Relaxed structures: Mg4AuCu2Al

Shear strain was applied to Mg4AuCu2Al between [100] and [010]. The strain is the decrease of the right angle between them, in hundredths of a radian. Indices refer to the conventional cell of the ordered crystal (C2/m). Only the atoms relaxed in the strained cells.

Mg4AuCu2Al (C2/m), +0.75% shear strain between [100] and [010], relaxed in PBEsol:
{"group": "P-1", "cell": {"a": 4.449, "b": 4.564, "c": 7.842, "alpha": 75.63, "beta": 73.58, "gamma": 61.26}, "sites": [["Al", "1h", 0.5, 0.5, 0.5], ["Au", "1a", 0, 0, 0], ["Cu", "2i", 0.2376, 0.2577, 0.2716], ["Mg", "2i", 0.1229, 0.1143, 0.6375], ["Mg", "2i", 0.3733, 0.3687, 0.8849]]}

Mg4AuCu2Al (C2/m), +1.5% shear strain between [100] and [010], relaxed in PBEsol:
{"group": "P-1", "cell": {"a": 4.449, "b": 4.549, "c": 7.84, "alpha": 75.72, "beta": 73.63, "gamma": 61.59}, "sites": [["Al", "1h", 0.5, 0.5, 0.5], ["Au", "1a", 0, 0, 0], ["Cu", "2i", 0.2402, 0.2571, 0.2717], ["Mg", "2i", 0.1217, 0.1146, 0.6375], ["Mg", "2i", 0.3734, 0.3688, 0.8849]]}

Mg4AuCu2Al (C2/m), +2.25% shear strain between [100] and [010], relaxed in PBEsol:
{"group": "P-1", "cell": {"a": 4.449, "b": 4.535, "c": 7.838, "alpha": 75.81, "beta": 73.69, "gamma": 61.92}, "sites": [["Al", "1h", 0.5, 0.5, 0.5], ["Au", "1a", 0, 0, 0], ["Cu", "2i", 0.2429, 0.2562, 0.2718], ["Mg", "2i", 0.1203, 0.115, 0.6376], ["Mg", "2i", 0.3734, 0.3689, 0.885]]}
